BiSbTeSe6 (Cm)

BiSbTeSe6 was derived from Sb2TeSe6 (C2/m) by replacing 50% of the Sb by Bi in an ordered pattern.

Our DFT code relaxed the cell in rVV10, with our DFT code's soft PAW datasets, plane waves to 420 eV, Gaussian smearing of 0.1 eV. That geometry also served for the hybrid HSE06+D3(BJ) (VASP).

Computing times, on virtual CPUs of a shared AMD EPYC server
Method | k-points | One run
rVV10 (our DFT code) | 8×4×8 | 3.3 min on 1 CPU
MS0 (VASP) | 8×4×8 | not given
HSE06+D3(BJ) (VASP) | 8×4×8 | not given
One run is the wall time to compute the 9-atom cell from scratch, at fixed geometry with those k-points, plus any analysis of its bands, orbitals and charges, which differs between methods. HSE06+D3(BJ) (VASP) takes its exact exchange from every second k-point along each axis.

The cell's proportions changed by 37% as it relaxed. A machine-learned potential finds that this structure, once disturbed, distorts and gains at least 6 meV per atom. HSE06+D3(BJ) tends to make a metal's bands too wide and its moments too large, so a GGA is often nearer to measurement. The density of states is a broadened average over interpolated bands, and can be 20% or more from the value at the Fermi level itself. The geometry comes from the rVV10 functional, which tends to make lattice constants too large, by up to about 3%.

data_BiSbTeSe6
_symmetry_space_group_name_H-M 'Cm'
_symmetry_Int_Tables_number 8
_cell_length_a 13.767
_cell_length_b 4.269
_cell_length_c 8.456
_cell_angle_alpha 90
_cell_angle_beta 93.43
_cell_angle_gamma 90
loop_
_atom_site_label
_atom_site_fract_x
_atom_site_fract_y
_atom_site_fract_z
Se1 0.879 0 0.435
Se2 0.1316 0 0.5769
Se3 0.7979 0 0.8748
Se4 0.1998 0 0.1047
Se5 0.5461 0 0.7867
Se6 0.4479 0 0.2252
Bi1 0.664 0 0.3344
Sb1 0.335 0 0.6631
Te1 0.9986 0 0.9992

Method | Formation energy (eV/atom) | Volume per atom (Å³) | Density of states within 0.4 eV of E_F (states/eV per atom)
rVV10 | −0.105 | 27.56 | 0.50
HSE06+D3(BJ) | n/a | n/a | 0.37

It has no band gap in rVV10, and the states at the Fermi level are mainly Se p. It has none in HSE06+D3(BJ) either. PBEsol+D3(BJ) in the program VASP disagrees on the volume per atom, giving 24.20 Å³. r2SCAN+D3(BJ) in our DFT code has no result, as its relaxation didn't settle in 14 steps. The hybrid HSE06+D3(BJ) in our DFT code has no result, as its relaxation didn't settle in 14 steps.

At 0 K, rVV10 finds it unstable against strain.